Crystal record: Bi4PO4I (C2/m)

The starting structure is that of Bi2O2Se (I4/mmm), with Se replaced by equal parts of P and I in one ordered arrangement.

VASP relaxed the cell in PBEsol, with PBE PAW potentials (O, P, I, Bi_d), a 520 eV cutoff, Gaussian smearing of 0.02 eV. A copy was also relaxed with the machine-learned potential SevenNet-l3i5.

Computing times, on virtual CPUs of a shared server
Method | k-points | One run
PBEsol (VASP) | 7×7×4 | 3.8 min on 6 CPUs
SevenNet-l3i5 | n/a | under 1 s on 1 CPU
One run is the wall time to compute the 10-atom cell from scratch, at fixed geometry with those k-points, plus any analysis of its bands, orbitals and charges, which differs between methods.

A machine-learned potential finds that this structure, once disturbed, distorts and gains at least 12 meV per atom. Spin-orbit coupling is left out of the properties listed below, though the crystal holds Bi and I. The formation energy's elemental references include the I2 molecule and orthorhombic P.

Band gap (eV): PBEsol gives 0.24
Formation energy (eV/atom): PBEsol gives −0.917, SevenNet-l3i5 gives −0.838
Volume per atom (Å³): PBEsol gives 19.26, SevenNet-l3i5 gives 20.47
Bulk modulus (GPa): SevenNet-l3i5 gives 47

The PBEsol gap is so narrow that the bands may be crossed or inverted.

At 0 K, SevenNet-l3i5 finds no imaginary vibration at the zone centre.

The crystal is monoclinic (C2/m). Its primitive cell in fractional coordinates:
a, b, c = 6.637, 6.637, 8.144 Å; α, β, γ = 104.57°, 104.57°, 33.82°
O 0.7416 0.7416 0.1176
O 0.2465 0.2465 0.3786
O 0.7535 0.7535 0.6214
O 0.2584 0.2584 0.8824
P 0 0 0.5
I 0 0 0
Bi 0.336 0.336 0.1721
Bi 0.6311 0.6311 0.3711
Bi 0.3689 0.3689 0.6289
Bi 0.664 0.664 0.8279